Computed properties of Pb3TeSeBr2 (P-1)

Pb3TeSeBr2 was modelled from Pb3S2Br2 (C2/m) by replacing S by Te, then replacing 50% of the Te by Se in an ordered pattern.

r2SCAN: meta-GGA DFT (VASP), gave the structure
G0W0@r2SCAN: many-body GW (VASP), at the r2SCAN geometry

Computing times, on virtual CPUs of a shared AMD EPYC server
Method | k-points | One run
r2SCAN (VASP) | 3×3×3 | not given
r2SCAN (GPAW) | 3×3×3 | 16 min on 8 CPUs
revTPSS (VASP) | 3×3×3 | not given
HSE06 (VASP) | 2×2×2 | not given
DD-RSH-CAM (VASP) | 2×2×2 | not given
G0W0@r2SCAN (VASP) | 2×2×2 | not given
evGW@r2SCAN (VASP) | 2×1×1 | not given
One run is the wall time to compute the 14-atom cell from scratch, at fixed geometry with those k-points, plus any analysis of its bands, orbitals and charges, which differs between methods. One run of DD-RSH-CAM (VASP) leaves out the run for its permittivity.

The G0W0@r2SCAN gap is rough, as its basis and k-mesh aren't fully converged. Spin-orbit coupling is left out of the properties listed below, though the crystal holds Pb and Te. The formation energy's elemental references include the Br2 molecule.

The crystal is triclinic (P-1). Its primitive cell in fractional coordinates:
a, b, c = 7.742, 9.079, 9.139 Å; α, β, γ = 58.81°, 92.42°, 109.04°
Te 0.7575 0.2594 0.876
Te 0.2425 0.7406 0.124
Se 0.7456 0.7346 0.3643
Se 0.2544 0.2654 0.6357
Br 0.2762 0.2405 0.1063
Br 0.255 0.7512 0.6077
Br 0.7238 0.7595 0.8937
Br 0.745 0.2488 0.3923
Pb 0 0 0
Pb 0 0.5 0.5
Pb 0.4887 0.4916 0.2745
Pb 0.4849 0.0196 0.7543
Pb 0.5113 0.5084 0.7255
Pb 0.5151 0.9804 0.2457

Property | r2SCAN | G0W0@r2SCAN
Band gap (eV) | 1.31 | 1.58
Formation energy (eV/atom) | −0.821 | n/a
Volume per atom (Å³) | 36.65 | n/a
Harmonic-mean electron mass (m_e) | 0.285 | n/a

In r2SCAN the gap is direct in this ordered cell; the valence edge is mainly Te p and Pb s; the conduction edge is mainly Pb p. evGW@r2SCAN tends to overestimate gaps. The self-consistent evGW@r2SCAN in the program VASP gives a band gap of 1.55 eV. PBEsol in the program GPAW disagrees on the band gap, giving 0.82 eV.

At 0 K, the machine-learned potential PET-MAD-S 1.6 finds no imaginary vibration in a supercell of 28 atoms. Its r2SCAN energy of mixing from Pb3Te2Br2 and Pb3Se2Br2 in the C2/m structure is +9 meV/atom.